Orthorhombic HfNb3S8 from first principles

This crystal was built from HfNb3O8 (Cmmm; itself made from NbO2 by substitution) by replacing O by S.

PBEsol: plane-wave DFT (VASP), gave the structure
MACE-MPA-0: machine-learned potential, relaxed for itself

Computing times, on virtual CPUs of a shared server
Method | k-points | One run
PBEsol (VASP) | 6×6×5 | 2.5 min on 4 CPUs
MACE-MPA-0 | n/a | under 1 s on 1 CPU
One run is the wall time to compute the 12-atom cell from scratch, at fixed geometry with those k-points, plus any analysis of its bands, orbitals and charges, which differs between methods.

A machine-learned potential finds that this structure, once disturbed, distorts and gains at least 12 meV per atom. The density of states is a broadened average over interpolated bands, and can be 20% or more from the value at the Fermi level itself. The formation energy's elemental references include the S8 molecule.

The crystal is orthorhombic (Cmmm). Its primitive cell in fractional coordinates:
a, b, c = 6.012, 6.012, 6.746 Å; α, β, γ = 90°, 90°, 90.15°
S 0.2936 0.7064 0
S 0.7929 0.7929 0.2433
S 0.7064 0.2936 0
S 0.2071 0.2071 0.2433
S 0.3 0.7 0.5
S 0.7929 0.7929 0.7567
S 0.7 0.3 0.5
S 0.2071 0.2071 0.7567
Nb 0.5 0.5 0.2431
Nb 0 0 0
Nb 0.5 0.5 0.7569
Hf 0 0 0.5

At 0 K, MACE-MPA-0 finds no imaginary vibration at the zone centre.

Method | Formation energy (eV/atom) | Volume per atom (Å³) | Bulk modulus (GPa) | Density of states within 0.4 eV of E_F (states/eV per atom)
PBEsol | −1.060 | 20.32 | n/a | 0.52
MACE-MPA-0 | −0.993 | 21.02 | 90 | n/a

It has no band gap in PBEsol, and the states at the Fermi level are mainly Nb d and S p.